CsInTlBi (R3m)

CsInTlBi was derived from CsLiTlBi (R3m) by replacing Li by In.

Method
VASP relaxed the cell in r2SCAN, with PBE PAW potentials (In_d, Cs_sv, Tl_d, Bi_d), a 520 eV cutoff, Gaussian smearing of 0.1 eV. A copy was also relaxed with PBEsol (GPAW), the machine-learned potential MACE-MPA-0 and LDA (VASP).

Computing times, on virtual CPUs of a shared Intel Xeon server
Method | k-points | One run
r2SCAN (VASP) | 9×9×9 | not given
r2SCAN (GPAW) | 9×9×9 | 7.3 min on 8 CPUs
PBEsol (GPAW) | 9×9×9 | 2.5 min on 4 CPUs
LDA (VASP) | 9×9×9 | not given
MS2 (GPAW) | 9×9×9 | 6.1 min on 8 CPUs
MGGAC (VASP) | 9×9×9 | not given
HSE06 (VASP) | 5×5×5 | not given
HSE12 (VASP) | 4×4×4 | not given
MACE-MPA-0 | n/a | under 1 s on 1 CPU
One run is the wall time to compute the 4-atom cell from scratch, at fixed geometry with those k-points, plus any analysis of its bands, orbitals and charges, which differs between methods. Semilocal runs correct the energies, forces and stresses of HSE12 (VASP) for a coarse k-mesh, and a single run's time leaves them out.

Properties
Method | Formation energy (eV/atom) | Volume per atom (Å³) | Highest TO phonon at Γ (cm⁻¹)
r2SCAN | −0.216 | 41.76 | n/a
PBEsol | −0.131 | 39.26 | 92
MACE-MPA-0 | −0.175 | 43.46 | 79
LDA | n/a | 37.36 | n/a

It has no band gap in r2SCAN. It has none in HSE12 either.

Stability
At 0 K, PBEsol finds no imaginary vibration at the zone centre, though MACE-MPA-0 finds almost no stiffness against one strain.

Structure
{"space_group": "R3m (No. 160, hexagonal axes)", "abc_angstrom": [5.105, 5.105, 22.205], "angles": [90, 90, 120], "sites": [["In", "3a", 0, 0, 0.2285], ["Cs", "3a", 0, 0, 0.004], ["Tl", "3a", 0, 0, 0.7788], ["Bi", "3a", 0, 0, 0.5093]]}